Relaxed structures: Fe2Co3Ni3

A uniaxial stress strained Fe2Co3Ni3 along [010]. Positive strain is tensile. The atoms and the rest of the lattice relaxed, so that the only stress is the imposed one.

Fe2Co3Ni3 (Fmmm), -1.5% uniaxial strain along [010], spin-polarized, relaxed in PBEsol:
{"group": "Fmmm", "cell": {"a": 6.87, "b": 6.982, "c": 7.039}, "sites": [["Co", "4a", 0, 0, 0], ["Co", "8c", 0, 0.25, 0.25], ["Fe", "8d", 0.25, 0, 0.25], ["Ni", "4b", 0, 0, 0.5], ["Ni", "8e", 0.25, 0.25, 0]]}

Fe2Co3Ni3 (Fmmm), -3% uniaxial strain along [010], spin-polarized, relaxed in PBEsol:
{"group": "Fmmm", "cell": {"a": 6.765, "b": 7.032, "c": 7.078}, "sites": [["Co", "4a", 0, 0, 0], ["Co", "8c", 0, 0.25, 0.25], ["Fe", "8d", 0.25, 0, 0.25], ["Ni", "4b", 0, 0, 0.5], ["Ni", "8e", 0.25, 0.25, 0]]}

Fe2Co3Ni3 (Fmmm), -4.5% uniaxial strain along [010], spin-polarized, relaxed in PBEsol:
{"group": "Fmmm", "cell": {"a": 6.661, "b": 7.083, "c": 7.125}, "sites": [["Co", "4a", 0, 0, 0], ["Co", "8c", 0, 0.25, 0.25], ["Fe", "8d", 0.25, 0, 0.25], ["Ni", "4b", 0, 0, 0.5], ["Ni", "8e", 0.25, 0.25, 0]]}

Fe2Co3Ni3 (Fmmm), -4.5% uniaxial strain along [010], other dimensions held, spin-polarized, relaxed in PBEsol:
{"group": "Fmmm", "cell": {"a": 6.661, "b": 6.934, "c": 7.004}, "sites": [["Co", "4a", 0, 0, 0], ["Co", "8c", 0, 0.25, 0.25], ["Fe", "8d", 0.25, 0, 0.25], ["Ni", "4b", 0, 0, 0.5], ["Ni", "8e", 0.25, 0.25, 0]]}
